Computed properties of KCa2InBr6 (R3)

This crystal was modelled from KSr2InBr6 (R3) by replacing Sr by Ca.

Method
The geometry is from r2SCAN (our DFT code, 500 eV cutoff) under symmetry constraints. Values from the hybrid HSE06 (VASP), PBEsol (our DFT code) and r2SCAN+SOC (our DFT code) follow a separate relaxation.

Computing times, on virtual CPUs of a shared AMD EPYC server
Method | k-points | One run
r2SCAN (our DFT code) | 4×4×4 | 83 s on 1 CPU
PBEsol (our DFT code) | 4×4×4 | 37 s on 1 CPU
rMS-RPBEl (VASP) | 4×4×4 | not given
r2SCAN+SOC (our DFT code) | 4×4×4 | 2.9 min on 2 CPUs
B1WC (VASP) | 2×2×2 | not given
HSE06 (VASP) | 2×2×2 | not given
One run is the wall time to compute the 10-atom cell from scratch, at fixed geometry with those k-points, plus any analysis of its bands, orbitals and charges, which differs between methods. Semilocal runs correct the energies, forces and stresses of B1WC (VASP) and HSE06 (VASP) for a coarse k-mesh, and a single run's time leaves them out.

The formation energy's elemental references include the Br2 molecule. The HSE06 k-mesh is coarse, which can put its gap about 0.05 eV off.

Structure
The crystal is trigonal (R3). Its primitive cell in extended XYZ format, in Å:
10
Lattice="3.9381 2.2737 6.5075 -3.9381 2.2737 6.5075 0 -4.5473 6.5075" pbc="T T T"
K 0 0 0.197
Br -1.526 -1.719 7.445
Br -0.726 2.181 7.445
Br 2.252 -0.462 7.445
Br 1.572 2.848 10.658
Br 1.68 -2.785 10.658
Br -3.252 -0.062 10.658
Ca 0 0 15.427
Ca 0 0 5.658
In 0 0 9.892

K has 6 Br at 3.30 to 3.45 Å; Ca has 6 Br at 2.86 to 2.91 Å; In has 6 Br at 3.34 to 3.36 Å.

Properties
Property | r2SCAN | HSE06 | PBEsol | r2SCAN+SOC
Band gap (eV) | 3.83 | 4.41 | 3.36 | 3.79
Formation energy (eV/atom) | −2.039 | −1.901 | −1.822 | −2.035
Volume per atom (Å³) | 34.96 | 35.72 | 33.80 | 34.96
Mean static permittivity | 10.0 | n/a | 9.3 | n/a
Bulk modulus (GPa) | n/a | n/a | 21 | n/a
Harmonic-mean electron mass (m_e) | 0.731 | 0.718 | 0.723 | 0.748
Harmonic-mean hole mass (m_e) | n/a | n/a | n/a | 3.52

In r2SCAN the gap is direct; the valence edge is mainly Br p and In s. rMS-RPBEl in the program VASP disagrees on the volume per atom, giving 38.38 Å³.

Stability
At 0 K, r2SCAN finds no imaginary vibration at the zone centre.